Relaxed structures: Ga7AlP8

The amount of B in Ga7AlP8 was varied, by putting it in place of one Ga atom (site 2 of 7) in cells of 32 and 16 atoms. In each cell the atoms and the lattice relaxed.

Ga7AlP8 (Cm), relaxed in HSE06 (our DFT code):
{"group": "Cm", "cell": {"a": 13.01, "b": 3.854, "c": 13.348, "beta": 99.85}, "sites": [["Al", "2a", 0.3501, 0, 0.8915], ["Ga", "2a", 0.1524, 0.5, 0.6089], ["Ga", "2a", 0.1528, 0, 0.3589], ["Ga", "2a", 0.1533, 0.5, 0.1089], ["Ga", "2a", 0.1539, 0, 0.8585], ["Ga", "2a", 0.3456, 0.5, 0.6404], ["Ga", "2a", 0.3463, 0, 0.3911], ["Ga", "2a", 0.3464, 0.5, 0.1419], ["P", "2a", 0.0853, 0, 0.5142], ["P", "2a", 0.0853, 0.5, 0.7642], ["P", "2a", 0.0857, 0.5, 0.2643], ["P", "2a", 0.0867, 0, 0.0143], ["P", "2a", 0.4136, 0.5, 0.4855], ["P", "2a", 0.4138, 0, 0.7347], ["P", "2a", 0.414, 0, 0.236], ["P", "2a", 0.4149, 0.5, 0.9867]]}

Ga7AlP8 (Cm), relaxed in PBEsol+D3(BJ) (GPAW):
{"group": "Cm", "cell": {"a": 12.921, "b": 3.827, "c": 13.249, "beta": 99.86}, "sites": [["Al", "2a", 0.3501, 0, 0.8915], ["Ga", "2a", 0.1531, 0.5, 0.6091], ["Ga", "2a", 0.1536, 0, 0.3591], ["Ga", "2a", 0.1541, 0.5, 0.109], ["Ga", "2a", 0.1549, 0, 0.8586], ["Ga", "2a", 0.3446, 0.5, 0.6404], ["Ga", "2a", 0.3453, 0, 0.391], ["Ga", "2a", 0.3454, 0.5, 0.1415], ["P", "2a", 0.0855, 0, 0.5143], ["P", "2a", 0.0856, 0.5, 0.7644], ["P", "2a", 0.086, 0.5, 0.2643], ["P", "2a", 0.087, 0, 0.0143], ["P", "2a", 0.4132, 0.5, 0.4855], ["P", "2a", 0.4134, 0, 0.7349], ["P", "2a", 0.4137, 0, 0.2358], ["P", "2a", 0.4145, 0.5, 0.9863]]}

Ga7AlP8 (Cm), relaxed in r2SCAN+rVV10 (our DFT code):
{"group": "Cm", "cell": {"a": 12.943, "b": 3.833, "c": 13.273, "beta": 99.85}, "sites": [["Al", "2a", 0.3496, 0, 0.8914], ["Ga", "2a", 0.1528, 0.5, 0.6089], ["Ga", "2a", 0.1534, 0, 0.359], ["Ga", "2a", 0.1539, 0.5, 0.1091], ["Ga", "2a", 0.1541, 0, 0.8585], ["Ga", "2a", 0.345, 0.5, 0.6399], ["Ga", "2a", 0.3457, 0, 0.391], ["Ga", "2a", 0.346, 0.5, 0.1422], ["P", "2a", 0.0858, 0.5, 0.7642], ["P", "2a", 0.0859, 0, 0.5143], ["P", "2a", 0.0864, 0.5, 0.2645], ["P", "2a", 0.0875, 0, 0.0145], ["P", "2a", 0.4129, 0.5, 0.4852], ["P", "2a", 0.4131, 0, 0.734], ["P", "2a", 0.4135, 0, 0.2361], ["P", "2a", 0.4145, 0.5, 0.9872]]}

Ga7AlP8 (Cm), relaxed in revPBE0 (our DFT code):
{"group": "Cm", "cell": {"a": 13.054, "b": 3.87, "c": 13.405, "beta": 99.86}, "sites": [["Al", "2a", 0.3503, 0, 0.8915], ["Ga", "2a", 0.1522, 0.5, 0.6089], ["Ga", "2a", 0.1527, 0, 0.3588], ["Ga", "2a", 0.1531, 0.5, 0.1088], ["Ga", "2a", 0.1539, 0, 0.8584], ["Ga", "2a", 0.3457, 0.5, 0.6405], ["Ga", "2a", 0.3464, 0, 0.3912], ["Ga", "2a", 0.3464, 0.5, 0.1419], ["P", "2a", 0.0852, 0, 0.5142], ["P", "2a", 0.0852, 0.5, 0.7642], ["P", "2a", 0.0856, 0.5, 0.2643], ["P", "2a", 0.0865, 0, 0.0142], ["P", "2a", 0.4137, 0.5, 0.4856], ["P", "2a", 0.4139, 0, 0.7348], ["P", "2a", 0.4141, 0, 0.236], ["P", "2a", 0.415, 0.5, 0.9867]]}

B substituting for Ga (site 2 of 7) in Ga7AlP8 (Cm), 7.14% B, relaxed in HSE06 (our DFT code):
32
Lattice="6.4223 1.9047 0.0059 -0.0019 7.6253 0.0016 -2.2658 3.816 13.0048" pbc="T T T"
P 1.063 3.804 0.151
P 1.047 7.634 0.187
Ga 1.697 1.911 1.423
Ga 1.699 5.714 1.397
Ga 4.118 5.715 1.79
Ga 4.096 1.908 1.919
P 4.747 3.849 3.127
P 4.775 7.585 3.106
P 0.514 5.709 3.449
P 0.487 1.919 3.457
Ga 1.128 3.808 4.725
Ga 1.161 7.632 4.672
Ga 3.56 3.842 5.215
Ga 3.56 7.586 5.164
P 4.28 9.504 6.342
P 4.122 5.738 6.582
P 0.021 7.594 6.73
P -0.073 3.853 6.771
Ga 0.584 9.542 7.927
Ga 0.901 5.715 7.981
B 3.146 5.727 8.347
Ga 2.992 9.529 8.313
P 3.624 7.417 9.389
P 3.57 11.653 9.409
P -0.63 5.675 9.865
P -0.708 9.578 9.903
Ga -0.045 7.621 11.092
Ga 0.011 11.443 11.168
Al 2.449 7.574 11.48
Al 2.461 11.496 11.532
P 3.075 9.524 12.72
P 3.041 5.735 12.865

B substituting for Ga (site 2 of 7) in Ga7AlP8 (Cm), 7.14% B, relaxed in PBEsol (our DFT code):
32
Lattice="6.391 1.8953 0.006 -0.0018 7.5873 0.0016 -2.2545 3.7969 12.9377" pbc="T T T"
P 1.071 3.784 0.153
P 1.049 7.597 0.189
Ga 1.696 1.901 1.419
Ga 1.697 5.686 1.39
Ga 4.094 5.687 1.776
Ga 4.07 1.897 1.923
P 4.713 3.835 3.113
P 4.747 7.543 3.091
P 0.492 1.91 3.44
P 0.525 5.679 3.433
Ga 1.16 7.596 4.647
Ga 1.129 3.788 4.704
Ga 3.537 7.545 5.134
Ga 3.539 3.824 5.189
P 4.253 9.454 6.306
P 4.093 5.71 6.543
P -0.063 3.839 6.738
P 0.032 7.554 6.698
Ga 0.911 5.687 7.94
Ga 0.585 9.495 7.885
B 3.126 5.698 8.297
Ga 2.972 9.481 8.269
P 3.6 7.378 9.331
P 3.541 11.597 9.352
P -0.616 5.646 9.81
P -0.7 9.531 9.852
Ga -0.048 7.583 11.03
Ga 0.01 11.385 11.112
Al 2.429 7.535 11.417
Al 2.443 11.441 11.474
P 3.056 9.475 12.656
P 3.014 5.71 12.813

B substituting for Ga (site 2 of 7) in Ga7AlP8 (Cm), 7.14% B, relaxed in r2SCAN (our DFT code):
32
Lattice="6.4075 1.9016 0.0053 -0.0017 7.612 0.0014 -2.2616 3.8089 12.9806" pbc="T T T"
P 1.07 3.797 0.155
P 1.054 7.62 0.188
Ga 1.7 1.907 1.422
Ga 1.702 5.705 1.397
Ga 4.104 5.705 1.79
Ga 4.083 1.904 1.917
P 4.731 3.842 3.12
P 4.76 7.573 3.1
P 0.52 5.699 3.443
P 0.493 1.914 3.45
Ga 1.131 3.801 4.713
Ga 1.163 7.619 4.663
Ga 3.546 7.575 5.15
Ga 3.546 3.834 5.199
P 4.261 9.488 6.325
P 4.106 5.728 6.558
P 0.024 7.583 6.715
P -0.066 3.844 6.753
Ga 0.586 9.525 7.911
Ga 0.891 5.705 7.963
B 3.127 5.717 8.325
Ga 2.978 9.512 8.293
P 3.608 7.41 9.371
P 3.555 11.627 9.391
P -0.622 5.668 9.852
P -0.7 9.559 9.885
Ga -0.039 7.609 11.074
Ga 0.014 11.422 11.147
Al 2.44 7.563 11.465
Al 2.45 11.473 11.514
P 3.064 9.507 12.705
P 3.028 5.724 12.846

B substituting for Ga (site 2 of 7) in Ga7AlP8 (Cm), 7.14% B, relaxed in r2SCAN+rVV10 (our DFT code):
32
Lattice="6.3917 1.8956 0.0063 -0.0017 7.5882 0.0014 -2.254 3.797 12.941" pbc="T T T"
P 1.071 3.785 0.156
P 1.051 7.597 0.189
Ga 1.697 1.901 1.42
Ga 1.7 5.687 1.393
Ga 4.095 5.688 1.783
Ga 4.072 1.898 1.916
P 4.718 3.832 3.112
P 4.749 7.548 3.091
P 0.493 1.909 3.44
P 0.523 5.681 3.433
Ga 1.162 7.595 4.648
Ga 1.131 3.789 4.7
Ga 3.538 7.55 5.133
Ga 3.538 3.823 5.184
P 4.251 9.458 6.306
P 4.095 5.71 6.537
P -0.064 3.834 6.733
P 0.027 7.558 6.695
Ga 0.894 5.687 7.938
Ga 0.587 9.496 7.887
B 3.118 5.699 8.298
Ga 2.972 9.482 8.269
P 3.6 7.387 9.342
P 3.545 11.59 9.362
P -0.618 5.65 9.82
P -0.697 9.529 9.855
Ga -0.039 7.585 11.039
Ga 0.014 11.386 11.114
Al 2.434 7.54 11.429
Al 2.444 11.438 11.48
P 3.059 9.477 12.667
P 3.02 5.708 12.811

B substituting for Ga (site 2 of 7) in Ga7AlP8 (Cm), 7.14% B, relaxed in revPBE0 (our DFT code):
32
Lattice="6.4468 1.9106 0.0055 -0.0019 7.6486 0.0012 -2.2751 3.8268 13.062" pbc="T T T"
P 1.063 3.816 0.15
P 1.051 7.657 0.186
Ga 1.702 1.917 1.428
Ga 1.703 5.73 1.403
Ga 4.134 5.732 1.8
Ga 4.113 1.915 1.923
P 4.768 3.86 3.141
P 4.794 7.61 3.12
P 0.488 1.924 3.471
P 0.513 5.726 3.462
Ga 1.13 3.82 4.744
Ga 1.163 7.654 4.692
Ga 3.574 3.854 5.236
Ga 3.573 7.611 5.186
P 4.297 9.533 6.371
P 4.141 5.756 6.611
P -0.074 3.864 6.799
P 0.018 7.618 6.757
Ga 0.9 5.731 8.016
Ga 0.585 9.57 7.961
Ga 3.003 9.558 8.348
B 3.158 5.744 8.384
P 3.639 7.44 9.432
P 3.587 11.686 9.453
P -0.635 5.692 9.909
P -0.711 9.607 9.945
Ga -0.045 7.643 11.142
Ga 0.011 11.478 11.215
Al 2.46 7.596 11.532
Al 2.471 11.529 11.582
P 3.086 9.552 12.778
P 3.056 5.751 12.919

B substituting for Ga (site 2 of 7) in Ga7AlP8 (Cm), 14.3% B, relaxed in HSE06 (our DFT code):
16
Lattice="0 -3.7519 0 -6.3399 1.876 -0.024 2.1982 0 -12.9508" pbc="T T T"
P -3.112 -1.876 -12.828
Ga -2.48 0 -11.575
Ga -0.101 0 -11.102
P 0.544 -1.876 -9.808
P -3.641 0 -9.53
Ga -3.013 -1.876 -8.269
Ga -0.624 -1.876 -7.715
P -0.01 0 -6.394
P -4.124 -1.876 -6.207
Ga -3.222 0 -5.048
B -1.037 0 -4.697
P -0.586 -1.876 -3.708
P -4.768 0 -3.193
Ga -4.153 -1.876 -1.924
Al -1.694 -1.876 -1.563
P -1.114 0 -0.237

B substituting for Ga (site 2 of 7) in Ga7AlP8 (Cm), 14.3% B, relaxed in PBEsol (our DFT code):
16
Lattice="0 -3.7329 0 -6.3102 1.8665 -0.0246 2.1864 0 -12.8895" pbc="T T T"
P -3.091 -1.866 -12.766
Ga -2.464 0 -11.521
Ga -0.107 0 -11.044
P 0.533 -1.866 -9.759
P -3.615 0 -9.486
Ga -2.994 -1.866 -8.23
Ga -0.626 -1.866 -7.678
P -0.018 0 -6.366
P -4.095 -1.866 -6.176
Ga -3.195 0 -5.026
B -1.035 0 -4.673
P -0.593 -1.866 -3.7
P -4.738 0 -3.185
Ga -4.139 -1.866 -1.919
Al -1.694 -1.866 -1.558
P -1.119 0 -0.227

B substituting for Ga (site 2 of 7) in Ga7AlP8 (Cm), 14.3% B, relaxed in r2SCAN (our DFT code):
16
Lattice="0 -3.7503 0 -6.3275 1.8752 -0.0223 2.1974 0 -12.9251" pbc="T T T"
P -3.093 -1.875 -12.796
Ga -2.464 0 -11.548
Ga -0.1 0 -11.077
P 0.543 -1.875 -9.792
P -3.623 0 -9.509
Ga -2.998 -1.875 -8.254
Ga -0.625 -1.875 -7.707
P -0.016 0 -6.394
P -4.109 -1.875 -6.198
Ga -3.222 0 -5.039
B -1.046 0 -4.696
P -0.59 -1.875 -3.697
P -4.751 0 -3.178
Ga -4.139 -1.875 -1.915
Al -1.693 -1.875 -1.552
P -1.114 0 -0.229

B substituting for Ga (site 2 of 7) in Ga7AlP8 (Cm), 14.3% B, relaxed in PBEsol+D3(BJ) (GPAW):
16
Lattice="0 -3.7215 0 -6.2978 1.8608 -0.0272 2.1769 0 -12.8736" pbc="T T T"
P -3.102 -1.861 -12.762
Ga -2.462 0 -11.511
Ga -0.117 0 -11.039
P 0.528 -1.861 -9.743
P -3.619 0 -9.479
Ga -2.987 -1.861 -8.217
Ga -0.633 -1.861 -7.66
P -0.018 0 -6.339
P -4.098 -1.861 -6.165
Ga -3.179 0 -5.018
B -1.023 0 -4.654
P -0.596 -1.861 -3.695
P -4.74 0 -3.192
Ga -4.119 -1.861 -1.921
Al -1.683 -1.861 -1.566
P -1.121 0 -0.244

B substituting for Ga (site 2 of 7) in Ga7AlP8 (Cm), 14.3% B, relaxed in r2SCAN+rVV10 (our DFT code):
16
Lattice="0 -3.7384 0 -6.3125 1.8692 -0.0233 2.19 0 -12.8892" pbc="T T T"
P -3.086 -1.869 -12.76
Ga -2.459 0 -11.517
Ga -0.102 0 -11.045
P 0.539 -1.869 -9.764
P -3.614 0 -9.484
Ga -2.99 -1.869 -8.232
Ga -0.625 -1.869 -7.687
P -0.018 0 -6.377
P -4.1 -1.869 -6.182
Ga -3.213 0 -5.026
B -1.045 0 -4.681
P -0.591 -1.869 -3.688
P -4.741 0 -3.172
Ga -4.131 -1.869 -1.911
Al -1.691 -1.869 -1.549
P -1.113 0 -0.226

B substituting for Ga (site 2 of 7) in Ga7AlP8 (Cm), 14.3% B, relaxed in revPBE0 (our DFT code):
16
Lattice="0 -3.7671 0 -6.3614 1.8835 -0.0232 2.2075 0 -13.0042" pbc="T T T"
P -3.122 -1.884 -12.881
Ga -2.488 0 -11.624
Ga -0.099 0 -11.147
P 0.549 -1.884 -9.849
P -3.653 0 -9.57
Ga -3.023 -1.884 -8.304
Ga -0.626 -1.884 -7.746
P -0.007 0 -6.42
P -4.138 -1.884 -6.233
Ga -3.236 0 -5.069
B -1.04 0 -4.717
P -0.585 -1.884 -3.719
P -4.785 0 -3.204
Ga -4.165 -1.884 -1.932
Al -1.698 -1.884 -1.567
P -1.115 0 -0.238
